Tetragonal Fe3Co3Pt2 from first principles

The starting structure is that of Co (Fm-3m), with 3/8 of the Co replaced by Fe and 1/4 of the Co replaced by Pt in one ordered arrangement.

PBEsol: plane-wave DFT (VASP), gave the structure
MACE-MPA-0: machine-learned potential, relaxed for itself

Computing times, on virtual CPUs of a shared AMD EPYC server
Method | k-points | One run
PBEsol (VASP) | 15×15×3 | not given
SCAN+rVV10 (VASP) | 15×15×3 | not given
r2SCAN (Quantum ESPRESSO) | 15×15×3 | 15 min on 16 CPUs
MACE-MPA-0 | n/a | under 1 s on 1 CPU
PBEsol+DMFT (w2dynamics) | 14×14×4 | not given
One run is the wall time to compute the 8-atom cell from scratch, at fixed geometry with those k-points, plus any analysis of its bands, orbitals and charges, which differs between methods. DMFT's k-points and times are for primitive cells, which can have fewer atoms, and one run covers its bands and all the iterations of its loop.

The anisotropy is the energy with the spins across an axis, as a mean over such directions, less that with them along it. Here that axis is the crystal's main axis of symmetry. It is the spin-orbit part alone, with no dipolar or shape energy, for a perfectly ordered crystal at 0 K, from the magnetic force theorem on a finer k-mesh than the one listed (in the first method, 23×23×5). In tests on 17 metals, PBEsol gave the measured sign for 16, but came within a factor of two for only 10. The spins were started parallel, and another order may lie lower.

The crystal is tetragonal (P4mm). Its primitive cell in POSCAR format:
Fe3Co3Pt2
1.0
2.7632 0 0
0 2.7632 0
0 0 12.5782
Fe Co Pt
3 3 2
Direct
0.5 0.5 0.8672
0.5 0.5 0.6407
0.5 0.5 0.0955
0 0 0.9783
0 0 0.7546
0 0 0.5338
0.5 0.5 0.3961
0 0 0.2336

Formation energy (eV/atom): PBEsol gives −0.051, MACE-MPA-0 gives −0.061
Spin moment per atom (μB): PBEsol gives 1.74
Volume per atom (Å³): PBEsol gives 12.00, MACE-MPA-0 gives 12.70
Magnetocrystalline anisotropy (positive for an easy axis), in meV/atom: PBEsol gives 0.061

It has no band gap in PBEsol, and the states at the Fermi level are mainly Fe d, Co d and Pt d. In GPAW, PBEsol gives a magnetocrystalline anisotropy (positive for an easy axis) of 0.038 meV/atom. LDA in the program GPAW has no result, as it didn't converge within the allowed steps. Dynamical mean-field theory (PBEsol+DMFT in w2dynamics; U = 7.3 eV and J = 0.88 eV on Co d; U = 6.6 eV and J = 0.82 eV on Fe d) describes the paramagnet at 600 K. Such results depend on U and J. The paramagnet is a bad metal, in which d electrons of Fe scatter too strongly to form quasiparticles, so it has no mass enhancement. It has unscreened d moments of up to 2.4 μB.

At 0 K, MACE-MPA-0 finds no imaginary vibration in a supercell of 32 atoms.